Relaxed structures from a DFT study of interstitial As in Bi2Te3 (R-3m)

They can include metastable forms and reference structures, such as a clean host or a free molecule. Learned potentials proposed many of the starting structures, and made any amorphous part.

A periodic cell (AsBi20Te30, charge -3), relaxed in r2SCAN+rVV10:
51
Lattice="-10.9873 3.8061 0 -2.1975 6.3435 -10.4599 -2.1975 -8.8809 -10.4599" pbc="T T T"
Bi -8.7 0.088 -18.867
Bi -13.142 -0.105 -18.848
Te -6.58 -1.417 -17.179
Te -13.192 2.421 -17.175
Te -10.862 -1.195 -17.089
Te -13.248 5.113 -14.36
Te -13.086 -2.52 -14.31
Te -4.396 -2.519 -14.311
Te -10.98 1.348 -14.312
Te -6.661 1.345 -14.29
Te -8.732 -2.503 -14.236
Bi -13.165 0.049 -12.573
Bi -4.411 0.028 -12.567
Bi -11.034 3.849 -12.584
Bi -6.552 -3.814 -12.496
Bi -10.952 -3.748 -12.489
Bi -8.801 0.054 -12.487
Bi -6.61 3.795 -12.456
Bi -13.12 7.535 -12.454
Te -2.264 -1.266 -10.641
Te -8.97 2.656 -10.596
Te -4.34 -5.016 -10.466
Te -11.035 -1.235 -10.482
Te -6.638 -1.204 -10.488
Te -4.439 2.464 -10.497
Te -6.421 6.431 -10.452
Te -13.098 9.947 -10.542
Te -8.755 -5.052 -10.414
Te -10.956 6.284 -10.409
Bi -2.197 -6.631 -8.575
Bi -6.883 1.349 -8.534
Bi -8.804 -2.487 -8.402
Bi -4.341 4.93 -8.409
Bi -8.625 5.23 -8.388
Bi -4.269 -2.459 -8.322
Bi -11.281 1.352 -8.166
Bi -2.246 1.004 -8.099
Te -2.299 -4.401 -6.784
Te -4.916 0.365 -6.683
Te -6.586 3.797 -6.689
Te -6.61 -3.732 -6.635
As -2.367 -1.367 -6.646
Te -8.948 0.001 -6.634
Te -2.161 3.715 -6.575
Te -10.527 4.016 -6.585
Te -6.581 -1.19 -3.773
Te -8.692 2.542 -3.729
Te -4.334 2.562 -3.729
Te -2.076 -1.208 -3.596
Bi -6.597 1.239 -1.957
Bi -2.12 1.352 -1.98

A periodic cell (AsBi20Te30, charge -1), relaxed in r2SCAN+rVV10:
51
Lattice="-10.9873 3.8061 0 -2.1975 6.3435 -10.4599 -2.1975 -8.8809 -10.4599" pbc="T T T"
Bi -8.747 -0.003 -18.879
Bi -13.182 -0.082 -18.85
Te -6.597 -1.368 -17.098
Te -10.906 -1.23 -17.105
Te -13.24 2.482 -17.133
Te -6.698 1.366 -14.359
Te -8.775 -2.513 -14.288
Te -4.422 -2.521 -14.328
Te -11.05 1.325 -14.33
Te -13.256 5.155 -14.336
Te -13.154 -2.446 -14.228
Bi -6.604 -3.821 -12.55
Bi -4.474 0.048 -12.625
Bi -8.873 0.054 -12.558
Bi -11.069 3.834 -12.613
Bi -6.654 3.805 -12.57
Bi -10.947 -3.821 -12.505
Bi -13.247 0.03 -12.547
Bi -13.143 7.578 -12.427
Te -11.046 -1.373 -10.605
Te -2.349 -1.214 -10.611
Te -4.551 2.556 -10.598
Te -4.401 -5.034 -10.476
Te -6.681 -1.24 -10.525
Te -8.942 2.587 -10.541
Te -13.123 10.069 -10.47
Te -8.77 -5.104 -10.446
Te -10.965 6.27 -10.395
Te -6.466 6.327 -10.363
Bi -11.158 1.14 -8.614
Bi -8.866 -2.54 -8.451
Bi -4.51 -2.539 -8.506
Bi -2.367 1.171 -8.542
Bi -6.755 1.28 -8.491
Bi -2.264 -6.46 -8.43
Bi -4.326 4.984 -8.366
Bi -8.687 5.123 -8.307
As -12.323 2.989 -6.917
Te -2.319 -3.956 -6.796
Te -8.984 0.03 -6.753
Te -4.638 0.02 -6.77
Te -6.679 -3.784 -6.705
Te -6.514 3.736 -6.652
Te -2.145 3.626 -6.646
Te -10.274 4.143 -5.989
Te -6.662 -1.207 -3.863
Te -4.347 2.509 -3.757
Te -2.131 -1.219 -3.683
Te -8.622 2.394 -3.667
Bi -6.536 1.178 -1.955
Bi -2.152 1.265 -1.986

A periodic cell (AsBi20Te30, charge +1), relaxed in r2SCAN+rVV10:
51
Lattice="-10.9873 3.8061 0 -2.1975 6.3435 -10.4599 -2.1975 -8.8809 -10.4599" pbc="T T T"
Bi -13.197 -0.012 -18.914
Bi -8.778 -0.039 -18.716
Te -11.053 -1.299 -17.124
Te -6.585 -1.321 -17.058
Te -13.178 2.469 -17.096
Te -8.801 2.484 -16.906
Te -8.912 -2.377 -14.361
Te -13.187 -2.483 -14.285
Te -4.339 -2.461 -14.232
Te -11.026 1.322 -14.243
Te -6.561 1.314 -14.232
Te -8.797 5.027 -14.24
Te -13.136 5.103 -14.237
Bi -6.695 -3.942 -13.049
Bi -11.03 -3.772 -12.534
Bi -13.196 -0.002 -12.464
Bi -8.831 0.075 -12.531
Bi -4.365 0.068 -12.481
Bi -11.009 3.776 -12.457
Bi -6.588 3.821 -12.465
Bi -13.175 7.618 -12.497
Te -4.242 -5.311 -10.51
Te -8.823 -5.135 -10.521
Te -10.95 -1.292 -10.413
Te -2.24 -1.327 -10.398
Te -6.628 -0.873 -10.404
Te -8.771 2.524 -10.408
Te -4.384 2.564 -10.417
Te -10.975 6.336 -10.445
Te -6.603 6.371 -10.441
As -6.403 -3.54 -10.258
Bi -2.155 -6.374 -8.361
Bi -10.994 1.266 -8.392
Bi -2.173 1.269 -8.381
Bi -8.788 5.075 -8.402
Bi -4.408 5.082 -8.406
Bi -8.78 -2.483 -8.201
Bi -4.405 -2.511 -8.155
Bi -6.545 1.352 -8.215
Te -2.206 3.769 -6.673
Te -2.192 -3.882 -6.604
Te -10.998 3.766 -6.642
Te -6.62 3.865 -6.558
Te -8.819 0.009 -6.544
Te -4.361 -0.005 -6.475
Te -4.378 2.276 -4.126
Te -2.164 -1.329 -3.82
Te -8.788 2.595 -3.812
Bi -2.225 1.212 -2.176
Bi -6.607 1.225 -2.144
Te -0.016 0.004 -0.019

A periodic cell (AsBi20Te30, charge +1, atomic moments summing to 1.3 μB), relaxed in r2SCAN+rVV10:
51
Lattice="-10.9873 3.8061 0 -2.1975 6.3435 -10.4599 -2.1975 -8.8809 -10.4599" pbc="T T T"
Bi -8.832 -0.07 -18.864
Bi -13.167 -0.015 -18.862
Te -11.016 -1.338 -17.096
Te -6.656 -1.335 -17.089
Te -13.239 2.509 -17.139
Te -13.153 -2.464 -14.285
Te -8.806 -2.505 -14.292
Te -4.378 -2.472 -14.316
Te -10.974 1.302 -14.314
Te -13.176 5.116 -14.27
Te -6.609 1.273 -14.136
Bi -6.593 -3.774 -12.577
Bi -13.201 0.048 -12.563
Bi -10.957 3.786 -12.582
Bi -11 -3.789 -12.52
Bi -8.885 -0.031 -12.52
Bi -4.364 -0.022 -12.501
Bi -13.099 7.568 -12.499
Bi -6.547 3.841 -12.315
Te -8.777 -5.062 -10.492
Te -4.414 -5.069 -10.491
Te -6.616 -1.26 -10.47
Te -8.846 2.521 -10.451
Te -13.123 2.558 -10.473
Te -10.901 6.362 -10.484
Te -11.074 -1.282 -10.441
Te -4.364 2.526 -10.449
Te -6.57 6.339 -10.434
Te -2.207 6.332 -10.434
Bi -4.436 -2.57 -8.613
Bi -2.265 -6.473 -8.466
Bi -8.873 -2.496 -8.426
Bi -6.621 1.293 -8.423
Bi -2.1 1.3 -8.407
Bi -8.769 5.034 -8.362
Bi -11.005 1.3 -8.346
Bi -4.39 5.04 -8.349
Te -6.605 -3.853 -6.764
Te -4.375 0.006 -6.788
Te -2.239 -3.925 -6.653
Te -8.794 -0.039 -6.654
Te -6.605 3.746 -6.611
Te -10.995 3.776 -6.61
Te -2.174 3.775 -6.632
As -4.357 -2.546 -5.255
Te -6.523 -1.16 -3.807
Te -8.734 2.566 -3.785
Te -4.328 2.608 -3.84
Te -2.183 -1.221 -3.703
Bi -2.154 1.344 -2.061
Bi -6.523 1.386 -2.011

A periodic cell (AsBi20Te30, charge +3), relaxed in r2SCAN+rVV10:
51
Lattice="-10.9873 3.8061 0 -2.1975 6.3435 -10.4599 -2.1975 -8.8809 -10.4599" pbc="T T T"
Bi -8.778 -0.079 -18.856
Bi -13.159 -0.027 -18.872
Te -13.232 2.504 -17.156
Te -10.985 -1.305 -17.082
Te -6.632 -1.344 -17.087
Te -13.179 -2.498 -14.3
Te -8.807 -2.464 -14.306
Te -4.373 -2.438 -14.318
Te -10.98 1.301 -14.34
Te -13.137 5.106 -14.289
Te -6.605 1.339 -14.103
Bi -6.593 -3.748 -12.61
Bi -13.219 0.032 -12.622
Bi -10.948 3.773 -12.618
Bi -11.006 -3.778 -12.509
Bi -8.925 -0.019 -12.515
Bi -4.315 0.015 -12.469
Bi -13.091 7.525 -12.502
Bi -6.545 3.832 -12.206
Te -4.405 -5.111 -10.551
Te -8.783 -5.041 -10.472
Te -6.636 -1.242 -10.511
Te -13.127 2.547 -10.518
Te -10.924 6.349 -10.493
Te -2.196 6.311 -10.451
Te -11.05 -1.267 -10.43
Te -8.84 2.53 -10.409
Te -4.347 2.509 -10.415
Te -6.576 6.38 -10.377
Bi -4.434 -2.556 -8.727
Bi -2.265 -6.523 -8.499
Bi -6.666 1.253 -8.456
Bi -8.882 -2.449 -8.428
Bi -2.063 1.286 -8.413
Bi -11.014 1.315 -8.307
Bi -8.752 5.05 -8.306
Bi -4.388 5.014 -8.315
Te -4.377 -0.069 -6.818
Te -2.308 -3.919 -6.723
Te -6.543 -3.783 -6.741
Te -8.833 -0.027 -6.635
Te -6.609 3.708 -6.611
Te -2.173 3.73 -6.619
Te -10.989 3.781 -6.585
As -4.38 -2.549 -5.24
Te -8.738 2.571 -3.768
Te -4.349 2.614 -3.839
Te -2.235 -1.29 -3.73
Te -6.474 -1.155 -3.741
Bi -2.204 1.35 -2.069
Bi -6.522 1.44 -1.972

A periodic cell (AsBi20Te30, atomic moments summing to 0.6 μB), relaxed in r2SCAN+rVV10:
51
Lattice="-10.9873 3.8061 0 -2.1975 6.3435 -10.4599 -2.1975 -8.8809 -10.4599" pbc="T T T"
Bi -13.175 -0.067 -18.861
Bi -8.753 0.005 -18.879
Te -6.606 -1.355 -17.107
Te -10.92 -1.25 -17.114
Te -13.237 2.479 -17.137
Te -6.679 1.347 -14.354
Te -8.78 -2.52 -14.296
Te -4.424 -2.515 -14.343
Te -11.036 1.328 -14.344
Te -13.249 5.152 -14.331
Te -13.159 -2.441 -14.22
Bi -6.6 -3.821 -12.561
Bi -8.866 0.04 -12.569
Bi -4.474 0.032 -12.626
Bi -11.051 3.83 -12.616
Bi -6.669 3.791 -12.569
Bi -10.942 -3.818 -12.5
Bi -13.244 0.084 -12.547
Bi -13.163 7.555 -12.419
Te -11.053 -1.347 -10.591
Te -2.316 -1.234 -10.592
Te -4.534 2.539 -10.569
Te -8.772 -5.103 -10.457
Te -4.401 -5.05 -10.485
Te -6.679 -1.247 -10.532
Te -8.931 2.576 -10.535
Te -13.137 10.081 -10.465
Te -10.95 6.271 -10.405
Te -6.51 6.31 -10.379
Bi -11.145 1.145 -8.61
Bi -8.862 -2.548 -8.451
Bi -4.509 -2.546 -8.512
Bi -2.353 1.233 -8.539
Bi -6.753 1.257 -8.486
Bi -2.254 -6.455 -8.439
Bi -4.34 5.004 -8.368
Bi -8.679 5.107 -8.33
As -12.355 2.997 -6.865
Te -2.317 -3.934 -6.79
Te -4.609 0.014 -6.777
Te -6.674 -3.795 -6.699
Te -8.969 0.007 -6.738
Te -6.522 3.72 -6.651
Te -2.163 3.653 -6.644
Te -10.318 4.158 -5.924
Te -6.641 -1.209 -3.869
Te -4.345 2.506 -3.779
Te -2.138 -1.243 -3.669
Te -8.658 2.419 -3.681
Bi -6.525 1.19 -1.984
Bi -2.156 1.266 -1.998

A periodic cell (AsBi20Te30, charge +2, atomic moments summing to 0.6 μB), relaxed in r2SCAN+rVV10:
51
Lattice="-10.9873 3.8061 0 -2.1975 6.3435 -10.4599 -2.1975 -8.8809 -10.4599" pbc="T T T"
Te -4.394 -2.549 -20.895
Bi -8.823 -0.057 -18.869
Bi -13.165 -0.034 -18.866
Te -10.995 -1.326 -17.093
Te -6.648 -1.328 -17.096
Te -13.242 2.502 -17.14
Te -13.17 -2.474 -14.291
Te -8.801 -2.481 -14.302
Te -4.385 -2.438 -14.325
Te -10.999 1.307 -14.329
Te -13.149 5.129 -14.284
Te -6.612 1.3 -14.182
Bi -6.587 -3.759 -12.606
Bi -13.22 0.041 -12.583
Bi -10.964 3.775 -12.604
Bi -11.001 -3.771 -12.519
Bi -8.91 -0.016 -12.523
Bi -4.344 0.029 -12.497
Bi -13.088 7.577 -12.494
Bi -6.539 3.85 -12.238
Te -8.785 -5.061 -10.49
Te -4.41 -5.079 -10.507
Te -11.064 -1.261 -10.476
Te -6.638 -1.246 -10.501
Te -13.14 2.566 -10.496
Te -8.828 2.513 -10.43
Te -4.344 2.514 -10.423
Te -10.907 6.339 -10.45
Te -6.569 6.348 -10.42
Bi -4.441 -2.578 -8.69
Bi -2.262 -6.491 -8.471
Bi -8.882 -2.501 -8.431
Bi -6.639 1.241 -8.428
Bi -2.075 1.283 -8.404
Bi -11.002 1.308 -8.324
Bi -8.749 5.041 -8.344
Bi -4.393 5.026 -8.319
Te -6.594 -3.83 -6.778
Te -2.29 -3.896 -6.687
Te -4.369 -0.031 -6.741
Te -8.822 -0.05 -6.64
Te -6.597 3.711 -6.603
Te -2.178 3.748 -6.624
Te -10.97 3.772 -6.598
As -4.38 -2.544 -5.236
Te -6.49 -1.179 -3.777
Te -8.729 2.571 -3.784
Te -4.335 2.6 -3.832
Te -2.188 -1.243 -3.688
Bi -2.159 1.33 -2.059
Bi -6.522 1.411 -1.998

A periodic cell (AsBi20Te30, charge +2, atomic moments summing to 0.6 μB), relaxed in r2SCAN+rVV10:
51
Lattice="-10.9873 3.8061 0 -2.1975 6.3435 -10.4599 -2.1975 -8.8809 -10.4599" pbc="T T T"
Te -15.286 1.232 -20.884
Bi -13.13 -0.069 -18.787
Bi -8.756 -0.059 -18.764
Te -10.966 -1.38 -17.054
Te -6.55 -1.348 -17.069
Te -13.178 2.453 -17.079
Te -8.822 2.463 -17.077
Te -8.706 -2.514 -14.256
Te -4.352 -2.522 -14.268
Te -10.974 1.293 -14.268
Te -6.561 1.33 -14.292
Te -13.177 5.076 -14.304
Te -13.095 -2.536 -14.209
Te -8.809 5.095 -14.177
Bi -8.756 0.027 -12.57
Bi -4.412 -0.004 -12.555
Bi -13.174 7.528 -12.558
Bi -6.522 -3.788 -12.495
Bi -13.175 0.002 -12.491
Bi -11.071 3.77 -12.492
Bi -6.528 3.812 -12.477
Bi -10.879 -3.664 -12.402
Te -10.956 -1.287 -10.467
Te -6.592 -1.306 -10.473
Te -2.245 -1.288 -10.452
Te -8.814 2.532 -10.482
Te -4.357 2.538 -10.486
Te -8.74 -5.105 -10.397
Te -4.364 -5.11 -10.412
Te -11.008 6.293 -10.41
Te -6.535 6.299 -10.413
Bi -6.623 1.183 -8.644
Bi -2.159 -6.394 -8.389
Bi -4.429 -2.669 -8.424
Bi -8.81 -2.645 -8.397
Bi -11.064 1.289 -8.412
Bi -8.818 5.029 -8.412
Bi -4.235 5.063 -8.379
Bi -2.211 1.247 -8.317
Te -8.791 -0.065 -6.758
Te -2.221 -3.858 -6.655
Te -4.477 -0.1 -6.676
Te -6.556 3.746 -6.742
Te -11.008 3.74 -6.626
Te -2.171 3.73 -6.583
As -6.754 1.304 -5.132
Te -2.148 -1.242 -3.796
Te -8.732 2.616 -3.762
Te -4.347 2.533 -3.659
Bi -2.075 1.228 -1.998
Bi -6.494 1.28 -1.729

A periodic cell (AsBi20Te30, charge +2, atomic moments summing to 0.6 μB), relaxed in r2SCAN+rVV10:
51
Lattice="-10.9873 3.8061 0 -2.1975 6.3435 -10.4599 -2.1975 -8.8809 -10.4599" pbc="T T T"
Te -15.344 1.246 -20.895
Bi -13.106 0.01 -18.858
Bi -8.795 -0.047 -18.828
Te -11.014 -1.318 -17.057
Te -6.617 -1.347 -17.087
Te -13.19 2.489 -17.101
Te -8.823 2.483 -17.132
Te -8.756 -2.507 -14.261
Te -4.374 -2.494 -14.304
Te -10.998 1.3 -14.318
Te -6.633 1.32 -14.301
Te -13.203 5.176 -14.332
Te -13.197 -2.542 -14.18
Bi -13.179 0.03 -12.558
Bi -4.407 0.05 -12.612
Bi -11.068 3.826 -12.626
Bi -10.923 -3.822 -12.508
Bi -8.84 0.024 -12.534
Bi -6.768 3.777 -12.505
Bi -13.095 7.641 -12.47
Bi -6.566 -3.624 -12.438
Te -8.741 -5.085 -10.475
Te -11.009 -1.292 -10.471
Te -2.236 -1.29 -10.53
Te -6.605 -1.25 -10.504
Te -8.9 2.539 -10.492
Te -4.455 2.563 -10.53
Te -10.963 6.353 -10.519
Te -4.401 -5.08 -10.431
Te -6.654 6.312 -10.435
Bi -2.255 1.233 -8.703
Bi -4.452 -2.631 -8.473
Bi -11.074 1.147 -8.465
Bi -6.727 1.353 -8.473
Bi -8.802 -2.57 -8.438
Bi -4.413 5.055 -8.422
Bi -2.212 -6.377 -8.34
Bi -8.808 5.097 -8.324
Te -4.438 -0.049 -6.814
Te -2.191 3.746 -6.772
Te -2.283 -3.855 -6.659
Te -8.85 -0.027 -6.707
Te -11.118 3.712 -6.739
Te -6.619 3.77 -6.64
As -2.45 1.079 -5.159
Te -6.628 -1.238 -3.883
Te -8.763 2.582 -3.832
Te -4.315 2.606 -3.757
Te -2.261 -1.257 -3.703
Bi -6.582 1.228 -2.136
Bi -2.147 1.32 -1.761

A periodic cell (AsBi20Te30, charge +1), relaxed in r2SCAN+rVV10:
51
Lattice="-10.9873 3.8061 0 -2.1975 6.3435 -10.4599 -2.1975 -8.8809 -10.4599" pbc="T T T"
Bi -8.812 -0.091 -18.929
Bi -13.171 -0.006 -18.862
Te -8.91 2.362 -17.219
Te -11.014 -1.333 -17.138
Te -6.635 -1.327 -17.132
Te -13.23 2.482 -17.116
Te -8.84 4.409 -14.519
Te -13.149 -2.505 -14.275
Te -8.765 -2.481 -14.282
Te -4.372 -2.456 -14.302
Te -11.051 1.253 -14.257
Te -6.575 1.283 -14.277
Te -13.186 5.131 -14.3
Bi -13.151 7.638 -12.551
Bi -10.976 -3.72 -12.487
Bi -6.542 -3.651 -12.51
Bi -13.236 0.009 -12.526
Bi -8.812 0.017 -12.532
Bi -4.402 0.044 -12.536
Bi -11.128 3.753 -12.485
Bi -6.559 3.779 -12.496
Te -8.779 -5.032 -10.464
Te -11.042 -1.265 -10.504
Te -2.264 -1.295 -10.453
Te -8.821 2.532 -10.478
Te -4.376 2.538 -10.478
Te -10.971 6.334 -10.496
Te -6.563 6.276 -10.521
Te -4.422 -5.068 -10.431
Te -6.618 -1.229 -10.448
Bi -8.884 -2.617 -8.493
Bi -6.635 1.247 -8.497
Bi -2.229 -6.374 -8.407
Bi -4.482 -2.647 -8.404
Bi -11.043 1.259 -8.411
Bi -2.111 1.333 -8.43
Bi -8.771 5.04 -8.423
Bi -4.382 5.055 -8.414
Te -2.252 -3.857 -6.666
Te -8.825 -0.1 -6.736
Te -10.994 3.749 -6.676
Te -6.598 3.771 -6.691
Te -2.193 3.779 -6.663
Te -4.452 -0.046 -6.635
As -6.586 0.578 -4.711
Te -2.179 -1.222 -3.824
Te -8.754 2.634 -3.81
Te -4.25 2.759 -3.769
Bi -2.134 1.264 -2.071
Bi -6.378 1.478 -2.017
Te -10.974 3.809 -0.022

A periodic cell (AsBi20Te30, charge +1, atomic moments summing to 1.3 μB), relaxed in r2SCAN+rVV10:
51
Lattice="-10.9873 3.8061 0 -2.1975 6.3435 -10.4599 -2.1975 -8.8809 -10.4599" pbc="T T T"
Bi -8.806 -0.083 -18.933
Bi -13.199 -0.04 -18.868
Te -8.841 2.374 -17.218
Te -11.011 -1.321 -17.14
Te -6.63 -1.326 -17.136
Te -13.215 2.474 -17.13
Te -8.762 4.486 -14.504
Te -13.187 -2.488 -14.31
Te -8.777 -2.487 -14.281
Te -4.372 -2.486 -14.302
Te -11.012 1.257 -14.271
Te -6.554 1.266 -14.285
Te -13.167 5.125 -14.296
Bi -11.03 -3.655 -12.502
Bi -6.554 -3.701 -12.531
Bi -13.217 -0.003 -12.542
Bi -8.791 0.013 -12.535
Bi -4.386 0.022 -12.55
Bi -11.069 3.764 -12.525
Bi -6.507 3.77 -12.504
Bi -13.173 7.643 -12.534
Te -4.405 -5.111 -10.493
Te -6.595 -1.272 -10.474
Te -2.22 -1.296 -10.481
Te -8.804 2.535 -10.482
Te -4.369 2.519 -10.486
Te -10.98 6.328 -10.495
Te -6.584 6.278 -10.528
Te -8.809 -5.007 -10.448
Te -11.009 -1.225 -10.442
Bi -6.604 1.255 -8.539
Bi -2.214 -6.367 -8.412
Bi -8.839 -2.569 -8.426
Bi -4.412 -2.636 -8.449
Bi -11.036 1.276 -8.441
Bi -2.161 1.257 -8.373
Bi -8.799 5.043 -8.416
Bi -4.386 5.067 -8.423
Te -2.228 -3.858 -6.669
Te -4.431 -0.102 -6.724
Te -8.802 -0.041 -6.701
Te -6.604 3.75 -6.714
Te -2.232 3.758 -6.657
Te -10.999 3.768 -6.646
As -6.665 0.654 -4.733
Te -2.168 -1.239 -3.836
Te -4.376 2.633 -3.74
Te -8.765 2.7 -3.705
Bi -2.172 1.268 -2.063
Bi -6.561 1.493 -1.862
Te -10.987 3.806 -0.017

A periodic cell (AsBi20Te30, atomic moments summing to 0.6 μB), relaxed in r2SCAN+rVV10:
51
Lattice="-10.9873 3.8061 0 -2.1975 6.3435 -10.4599 -2.1975 -8.8809 -10.4599" pbc="T T T"
Bi -13.222 -0.013 -18.892
Bi -8.874 0.061 -18.92
Te -11.028 -1.281 -17.131
Te -13.229 2.499 -17.122
Te -6.657 -0.503 -16.869
As -6.504 -3.039 -16.401
Te -13.197 -2.478 -14.31
Te -8.794 -2.439 -14.259
Te -4.386 -2.449 -14.256
Te -10.965 1.339 -14.301
Te -13.154 5.161 -14.289
Te -6.546 1.453 -14.16
Bi -11.049 -3.769 -12.567
Bi -10.973 3.849 -12.558
Bi -6.581 -3.753 -12.485
Bi -13.18 0.051 -12.546
Bi -8.792 0.075 -12.528
Bi -4.331 0.079 -12.481
Bi -13.191 7.662 -12.512
Bi -6.576 3.893 -12.436
Te -4.401 -5.053 -10.493
Te -8.842 -5.041 -10.493
Te -6.607 -1.285 -10.509
Te -10.996 -1.219 -10.467
Te -13.155 2.502 -10.505
Te -4.385 2.45 -10.518
Te -8.794 2.584 -10.463
Te -10.996 6.352 -10.477
Te -2.243 -8.847 -10.44
Te -6.621 6.43 -10.423
Bi -4.477 4.889 -8.538
Bi -2.154 -6.271 -8.426
Bi -8.83 -2.544 -8.434
Bi -4.406 -2.529 -8.447
Bi -6.645 1.178 -8.439
Bi -2.173 1.152 -8.445
Bi -10.958 1.285 -8.409
Bi -8.823 5.072 -8.431
Te -2.227 3.648 -6.775
Te -6.655 -3.767 -6.695
Te -2.182 -3.757 -6.692
Te -8.821 -0.054 -6.657
Te -4.42 -0.044 -6.68
Te -6.668 3.656 -6.743
Te -10.999 3.768 -6.643
Te -6.551 -1.205 -3.803
Te -2.187 -1.217 -3.798
Te -8.788 2.601 -3.816
Te -4.396 2.593 -3.817
Bi -6.601 1.308 -2.069
Bi -2.214 1.318 -2.092

A periodic cell (AsBi20Te30, atomic moments summing to 0.6 μB), relaxed in r2SCAN+rVV10:
51
Lattice="-10.9873 3.8061 0 -2.1975 6.3435 -10.4599 -2.1975 -8.8809 -10.4599" pbc="T T T"
Bi -8.921 -0.241 -19.161
Bi -13.223 0.026 -18.9
Te -6.651 -1.416 -17.269
Te -11.093 -1.416 -17.217
Te -13.213 2.533 -17.149
Te -8.717 1.221 -16.609
Te -13.211 -2.473 -14.315
Te -8.814 -2.457 -14.322
Te -4.426 -2.467 -14.331
Te -13.168 5.142 -14.309
Te -11.086 1.326 -14.215
Te -6.515 1.329 -14.206
Bi -11.018 -3.753 -12.58
Bi -6.633 -3.743 -12.589
Bi -13.18 7.659 -12.58
Bi -13.276 0.001 -12.534
Bi -8.811 0.029 -12.49
Bi -4.357 0.005 -12.537
Bi -6.544 3.839 -12.528
Bi -11.003 3.876 -12.53
Te -11.068 -1.237 -10.554
Te -6.616 6.237 -10.573
Te -8.839 -4.997 -10.486
Te -6.612 -1.24 -10.522
Te -8.814 2.523 -10.518
Te -4.367 2.509 -10.514
Te -13.182 2.589 -10.495
Te -10.985 6.399 -10.511
Te -4.493 -5.052 -10.441
Bi -11.066 1.254 -8.466
Bi -6.614 1.293 -8.472
Bi -2.166 1.295 -8.455
Bi -8.863 4.988 -8.452
Bi -4.388 4.983 -8.486
Bi -2.248 -6.358 -8.442
Bi -8.781 -2.479 -8.435
Bi -4.454 -2.444 -8.354
Te -2.275 -3.841 -6.673
Te -8.877 0.053 -6.729
Te -4.361 0.093 -6.711
Te -11.031 3.737 -6.68
Te -6.633 3.77 -6.706
Te -2.228 3.787 -6.688
As -6.685 -2.622 -6.542
Te -2.181 -1.186 -3.85
Te -6.534 -1.144 -3.784
Te -8.765 2.6 -3.844
Te -4.396 2.606 -3.834
Bi -2.226 1.324 -2.084
Bi -6.601 1.332 -2.047
Te -0.021 0.022 -0.048

A periodic cell (AsBi20Te30, charge -1), relaxed in r2SCAN+rVV10:
51
Lattice="-10.9873 3.8061 0 -2.1975 6.3435 -10.4599 -2.1975 -8.8809 -10.4599" pbc="T T T"
Bi -13.133 -0.114 -18.914
Bi -8.788 0.02 -18.895
Te -13.205 2.351 -17.288
Te -6.654 -1.399 -17.225
Te -10.97 -1.289 -17.129
Te -13.155 -2.464 -14.261
Te -8.788 -2.465 -14.295
Te -4.383 -2.445 -14.311
Te -10.99 1.353 -14.337
Te -6.591 1.332 -14.243
Te -13.056 5.132 -14.134
Bi -6.594 -3.743 -12.559
Bi -8.816 0.05 -12.563
Bi -13.181 0.075 -12.581
Bi -10.976 -3.719 -12.489
Bi -4.379 0.041 -12.475
Bi -10.927 3.807 -12.489
Bi -6.611 3.833 -12.502
Bi -13.104 7.649 -12.475
Te -6.668 -1.217 -10.553
Te -13.175 10.043 -10.551
Te -8.777 -5.047 -10.499
Te -4.41 -4.965 -10.458
Te -11.037 -1.227 -10.464
Te -4.397 2.519 -10.487
Te -13.166 2.571 -10.492
Te -8.777 2.582 -10.452
Te -10.916 6.299 -10.508
Te -6.561 6.402 -10.483
Bi -2.262 -6.548 -8.688
Bi -2.201 1.308 -8.455
Bi -8.827 -2.525 -8.431
Bi -4.4 -2.46 -8.398
Bi -6.669 1.259 -8.442
Bi -4.449 5.012 -8.425
Bi -8.724 5.087 -8.432
Bi -11.159 1.384 -8.202
Te -6.61 -3.804 -6.672
Te -4.466 0.099 -6.712
Te -6.607 3.734 -6.656
Te -2.205 3.781 -6.685
Te -10.921 3.946 -6.665
Te -8.838 -0.027 -6.64
As -2.397 -2.595 -6.471
Te -1.8 -5.076 -6.263
Te -6.54 -1.213 -3.832
Te -8.75 2.616 -3.818
Te -4.332 2.606 -3.813
Te -2.129 -1.142 -3.729
Bi -6.563 1.308 -2.113
Bi -2.165 1.329 -2.001

A periodic cell (AsBi20Te30, charge -1), relaxed in r2SCAN+rVV10:
51
Lattice="-10.9873 3.8061 0 -2.1975 6.3435 -10.4599 -2.1975 -8.8809 -10.4599" pbc="T T T"
Bi -13.129 -0.08 -18.784
Bi -8.741 -0.041 -18.847
Te -6.539 -1.366 -17.124
Te -10.923 -1.341 -17.078
Te -13.144 2.464 -17.09
Te -13.087 -2.568 -14.282
Te -4.357 -2.524 -14.268
Te -10.949 1.315 -14.308
Te -6.569 1.326 -14.319
Te -13.191 5.134 -14.336
Te -8.679 -2.534 -14.232
Te -8.751 5.129 -14.225
Bi -13.141 -0.007 -12.558
Bi -8.769 0.032 -12.565
Bi -4.374 0.022 -12.575
Bi -11.014 3.851 -12.574
Bi -10.91 -3.842 -12.539
Bi -6.534 3.809 -12.506
Bi -13.152 7.612 -12.532
Bi -6.513 -3.766 -12.377
Te -2.232 -1.317 -10.571
Te -8.879 2.6 -10.582
Te -4.312 -5.181 -10.494
Te -10.949 -1.294 -10.491
Te -4.369 2.504 -10.486
Te -8.732 -5.072 -10.409
Te -6.6 -1.179 -10.435
Te -11.031 6.314 -10.434
Te -6.487 6.325 -10.44
Te -13.065 10.05 -10.447
Bi -6.738 1.342 -8.556
Bi -4.432 -2.684 -8.547
Bi -11.015 1.212 -8.487
Bi -8.775 5.114 -8.475
Bi -2.12 -6.491 -8.439
Bi -8.775 -2.56 -8.401
Bi -4.301 4.977 -8.384
Bi -2.29 0.982 -8.197
Te -2.209 -3.988 -6.79
Te -6.581 -3.84 -6.655
Te -8.863 -0.016 -6.713
Te -10.813 3.74 -6.711
Te -6.663 3.868 -6.729
As -3.375 -1.099 -6.596
Te -2.103 3.735 -6.609
Te -4.927 0.991 -6.295
Te -8.67 2.524 -3.773
Te -2.121 -1.191 -3.734
Te -4.283 2.642 -3.563
Bi -6.563 1.229 -1.937
Bi -2.059 1.272 -1.925
